Crystal record: RuIrCu3Al5 (Cm)

This crystal was derived from Ir2Cu3Al5 (C2/m; itself made from AlCu by substitution) by replacing 50% of the Ir by Ru in an ordered pattern.

How was it computed?
Our DFT code relaxed the cell in r2SCAN, with our DFT code's soft PAW datasets, plane waves to 500 eV, Gaussian smearing of 0.1 eV. A copy was also relaxed with the hybrid HSE06 (our DFT code) and PBEsol (our DFT code).

Computing times, on virtual CPUs of a shared AMD EPYC server
Method | k-points | One run
r2SCAN (our DFT code) | 9×9×9 | 5.3 min on 1 CPU
r2SCAN (GPAW) | 9×9×9 | not given
PBEsol (our DFT code) | 9×9×9 | 3.5 min on 1 CPU
r2SCAN+SOC (our DFT code) | 9×9×9 | 3 min on 6 CPUs
HSE06 (our DFT code) | 9×9×9 | 5.3 min on 16 CPUs
HSE03 (our DFT code) | 9×9×9 | 2.4 min on 16 CPUs
One run is the wall time to compute the 10-atom cell from scratch, at fixed geometry with those k-points, plus any analysis of its bands, orbitals and charges, which differs between methods.

HSE06 tends to make a metal's bands too wide and its moments too large, so a GGA is often nearer to measurement. The density of states is a broadened average over interpolated bands, and can be 20% or more from the value at the Fermi level itself. The k-mesh alone can make changes of about 3% in the density of states, so its trend here is hardly resolved.

What does the calculation predict?
Method | Formation energy (eV/atom) | Volume per atom (Å³) | Density of states within 0.4 eV of E_F (states/eV per atom)
r2SCAN | −0.467 | 14.11 | 0.31
HSE06 | −0.500 | 14.22 | 0.26
PBEsol | −0.426 | 14.00 | 0.33

It has no band gap in r2SCAN. It has none in HSE06 or HSE03 either.

What is known of its stability?
At 0 K, the machine-learned potential MACE-MPA-0 finds no imaginary vibration in a supercell of 80 atoms. Its r2SCAN energy of mixing from Ir2Cu3Al5 and Ru2Cu3Al5 in the C2/m structure is +3 meV/atom.

Where are the atoms?
The crystal is monoclinic, Cm (No. 8), with a = 11.707 Å, b = 4.076 Å, c = 7.062 Å, β = 123.2°. Its sites are Al 2a (0.5002, 0, 0.497), 2a (0.1538, 0, 0.846), 2a (0.8489, 0, 0.156), 2a (0.3788, 0, 0.755), 2a (0.6187, 0, 0.245); Cu 2a (0.0005, 0, 0.000), 2a (0.2496, 0, 0.254), 2a (0.7497, 0, 0.746); Ru 2a (0.1097, 0, 0.450); Ir 2a (0.8900, 0, 0.551).